Relaxed structures: Hf2ZrSnSe8

One point defect at a time was put into Hf2ZrSnSe8: Se vacancy (site 4 of 4); Sn-on-Hf antisite (site 2 of 2); Li interstitial. The perfect cell has 24 atoms. Its lattice was held, and the atoms relaxed.

A neutral Se vacancy (site 4 of 4) in Hf2ZrSnSe8 (P2/m), 24-atom cell, relaxed in rVV10:
23
Lattice="0 7.6384 0 6.6986 3.8192 0.0344 -0.0666 3.8192 -12.3459" pbc="T T T"
Zr 3.281 5.74 -12.299
Zr 3.281 9.536 -12.299
Sn -0.055 11.458 -12.334
Se 2.182 7.638 -10.724
Se 5.482 9.566 -10.696
Se 2.225 11.458 -10.682
Se 5.482 13.349 -10.696
Se 4.442 11.458 -7.809
Se 1.118 5.768 -7.654
Se 4.419 7.638 -7.667
Se 1.118 9.509 -7.654
Hf 3.372 5.647 -6.21
Hf 3.372 9.63 -6.21
Hf 6.535 11.458 -6.194
Hf -0.028 3.819 -6.115
Se 2.216 3.819 -4.587
Se 5.517 5.71 -4.567
Se 5.517 9.567 -4.567
Se 1.193 1.875 -1.644
Se 4.42 3.819 -1.571
Se 1.193 5.764 -1.644
Se 4.371 7.638 -1.611
Sn 6.68 7.638 -0.057

A neutral Se vacancy (site 4 of 4) in Hf2ZrSnSe8 (P2/m), 24-atom cell, relaxed in r2SCAN+D3(BJ):
23
Lattice="0 7.544 0 6.5742 3.772 0.0419 -0.0786 3.772 -12.4307" pbc="T T T"
Sn -0.072 3.772 -12.42
Zr 3.209 5.662 -12.393
Zr 3.209 9.426 -12.393
Se 2.128 7.544 -10.828
Se 5.391 9.437 -10.805
Se 2.148 11.316 -10.805
Se 5.391 13.195 -10.805
Se 4.351 11.316 -7.766
Se 1.071 5.667 -7.72
Se 4.352 7.544 -7.716
Se 1.071 9.421 -7.72
Hf 3.261 5.638 -6.238
Hf 6.534 7.544 -6.152
Hf 3.261 9.45 -6.238
Hf 6.489 11.316 -6.218
Se 2.162 3.772 -4.661
Se 5.41 5.641 -4.642
Se 5.41 9.447 -4.642
Se 1.127 1.868 -1.586
Se 1.127 5.676 -1.586
Se 4.342 7.544 -1.562
Se 4.36 3.772 -1.545
Sn 6.569 7.544 0.009

A neutral Sn-on-Hf antisite (site 2 of 2) in Hf2ZrSnSe8 (P2/m), 24-atom cell, relaxed in rVV10:
{"group": "C2/m", "cell": {"a": 13.397, "b": 7.638, "c": 13.984, "beta": 118.02}, "sites": [["Hf", "2d", 0, 0.5, 0.5], ["Hf", "4f", 0.25, 0.25, 0.5], ["Se", "4i", 0.0202, 0.5, 0.868], ["Se", "4i", 0.0203, 0, 0.8681], ["Se", "4i", 0.2283, 0.5, 0.6273], ["Se", "4i", 0.2342, 0, 0.629], ["Se", "8j", 0.0225, 0.2567, 0.3704], ["Se", "8j", 0.2365, 0.2501, 0.1317], ["Sn", "2c", 0, 0, 0.5], ["Sn", "4g", 0, 0.2493, 0], ["Zr", "4i", 0.2499, 0.5, 0.9998]]}

A neutral Sn-on-Hf antisite (site 2 of 2) in Hf2ZrSnSe8 (P2/m), 24-atom cell, relaxed in r2SCAN+D3(BJ):
{"group": "C2/m", "cell": {"a": 13.149, "b": 7.544, "c": 13.988, "beta": 117.3}, "sites": [["Hf", "2d", 0, 0.5, 0.5], ["Hf", "4f", 0.25, 0.25, 0.5], ["Se", "4i", 0.0191, 0.5, 0.8725], ["Se", "4i", 0.0193, 0, 0.8726], ["Se", "4i", 0.2269, 0.5, 0.6242], ["Se", "4i", 0.23, 0, 0.6255], ["Se", "8j", 0.0231, 0.2536, 0.3739], ["Se", "8j", 0.2329, 0.2498, 0.1281], ["Sn", "2c", 0, 0, 0.5], ["Sn", "4g", 0, 0.2496, 0], ["Zr", "4i", 0.2499, 0.5, 0.0002]]}

A neutral Li interstitial in Hf2ZrSnSe8 (P2/m), 24-atom cell, relaxed in rVV10:
25
Lattice="0 7.6384 0 6.6986 3.8192 0.0344 -0.0666 3.8192 -12.3459" pbc="T T T"
Zr 3.264 5.723 -12.325
Sn 0.002 7.638 -12.314
Zr 3.264 9.554 -12.325
Se 2.165 11.458 -10.764
Se 2.256 7.638 -10.678
Se 5.468 9.508 -10.74
Se 5.468 13.408 -10.74
Li -0.008 3.819 -9.377
Se 1.085 5.721 -7.679
Se 4.456 7.638 -7.669
Se 1.085 9.556 -7.679
Se 4.446 11.458 -7.7
Hf 3.324 5.717 -6.119
Hf 3.324 9.56 -6.119
Hf 6.645 11.458 -6.092
Hf 6.663 7.638 -6.001
Se 2.186 7.638 -4.583
Se 2.203 3.819 -4.548
Se 5.519 5.716 -4.519
Se 5.519 9.561 -4.519
Se 1.218 1.956 -1.685
Se 4.316 3.819 -1.662
Se 1.218 5.683 -1.685
Se 4.459 7.638 -1.534
Sn 6.641 11.458 -0.243

A neutral Li interstitial in Hf2ZrSnSe8 (P2/m), 24-atom cell, relaxed in r2SCAN+D3(BJ):
25
Lattice="0 7.544 0 6.5742 3.772 0.0419 -0.0786 3.772 -12.4307" pbc="T T T"
Sn -0.017 7.544 -12.417
Se 2.1 11.316 -10.875
Se 2.167 7.544 -10.809
Se 5.374 9.398 -10.849
Se 5.374 13.234 -10.849
Li -0.029 3.772 -9.414
Se 1.056 5.647 -7.707
Se 4.365 7.544 -7.691
Se 1.056 9.441 -7.707
Se 4.352 11.316 -7.716
Hf 3.252 5.645 -6.159
Hf 3.252 9.443 -6.159
Hf 6.513 11.316 -6.133
Hf 6.53 7.544 -6.05
Se 2.153 3.772 -4.608
Se 5.411 5.645 -4.584
Se 2.137 7.544 -4.648
Se 5.411 9.443 -4.584
Se 1.16 1.918 -1.638
Se 4.295 3.772 -1.617
Se 1.16 5.626 -1.638
Se 4.396 7.544 -1.512
Sn 6.545 11.316 -0.159
Zr 3.274 1.89 0.006
Zr 3.274 5.654 0.006
